AgHgFeF6 (P-31c)

The starting structure is that of LiCaNiF6 (P-31c), with Ca replaced by Fe, Li replaced by Ag, and Ni replaced by Hg.

VASP relaxed the atoms and the lattice in PBE+U, with PBE PAW potentials (F, Fe_pv, Ag, Hg), a 520 eV cutoff, Gaussian smearing of 0.05 eV, U = 5.3 eV on Fe d and 5×5×3 k-points along the computed cell's own vectors. r2SCAN was run once at that geometry, with no U, from the same starting spins. The spins are collinear and spin–orbit coupling is left out, so no moment has an orbital part. An atom's moment is the part within a sphere round it, so the atoms' moments needn't add up to the cell's. In a test, such moments on V to Ni lay typically 0.2 to 0.4 μB from measured ordered moments. In a test, a search of spin orders like the one below ended with antiparallel spins for three in four known antiferromagnets, and with parallel ones for seven in eight ferromagnets.

Computing times, on virtual CPUs of a shared Intel Xeon server
Method | k-points | Work | Runs | Total CPU time
PBE+U (VASP) | 5×5×3 | 1 cell of 18 atoms, relaxed | 4 | 57 min
r2SCAN (VASP) | 5×5×3 | 1 cell of 18 atoms, fixed geometry | 1 | 76 min
A total includes any relaxation, mostly from another method's geometry, and further runs for band edges, spin states, other properties or references, whose cells and meshes can differ.

The PBE+U formation energy is against the pure elements, each relaxed by the same method but with no U on Fe. It includes the fitted corrections of Wang et al. (2021) that the Materials Project uses: −0.462 eV for each F and −2.256 eV for each Fe. In a test on known compounds, such values lay typically 0.05 eV per atom from measured enthalpies, and over 0.18 in one case of ten. It doesn't show whether the crystal is stable against other compounds.

The crystal is trigonal (P-31c). Its 18-atom cell in POSCAR format:
AgHgFeF6
1.0
5.6496 0 0
-2.8248 4.8927 0
0 0 9.6904
F Fe Ag Hg
12 2 2 2
Direct
0.2965 0.0182 0.1144
0.7035 0.7216 0.6144
0.2784 0.9818 0.6144
0.0182 0.2965 0.6144
0.9818 0.7035 0.3856
0.9818 0.2784 0.1144
0.7216 0.7035 0.1144
0.7216 0.0182 0.3856
0.0182 0.7216 0.8856
0.2965 0.2784 0.3856
0.7035 0.9818 0.8856
0.2784 0.2965 0.8856
0 0 0
0 0 0.5
0.3333 0.6667 0.25
0.6667 0.3333 0.75
0.3333 0.6667 0.75
0.6667 0.3333 0.25

Spin moments in μB, in the same order of atoms:
PBE+U: 0.07 −0.07 −0.07 −0.07 −0.07 0.07 0.07 −0.07 0.07 −0.07 0.07 0.07 4.41 −4.41 0.00 0.00 0.00 0.00
r2SCAN: 0.09 −0.09 −0.09 −0.09 −0.09 0.09 0.09 −0.09 0.09 −0.09 0.09 0.09 4.26 −4.26 0.00 0.00 0.00 0.00

Property | Method and value
Net spin moment of the 18-atom cell | PBE+U gives 0.00 μB, r2SCAN gives 0.00 μB
Formation energy | PBE+U gives −1.998 eV/atom
Volume | PBE+U gives 14.88 Å³ per atom

In PBE+U the state given has antiparallel spins that cancel, and a gap at the computed k-points. Its spins started with sizes of 5 μB on Fe. The crystal was first relaxed from a start with parallel spins, and one other pattern of signs was then tried at that geometry. That lay 5 meV per atom of Fe below the first state, so it was relaxed in its turn and is the one given. The first had parallel spins, with a net moment of 10.00 μB for this cell. So small a difference leaves the true order open. The relaxation kept the symmetry of the atoms and their starting spins. Any distortions of under 0.02 Å were then averaged out.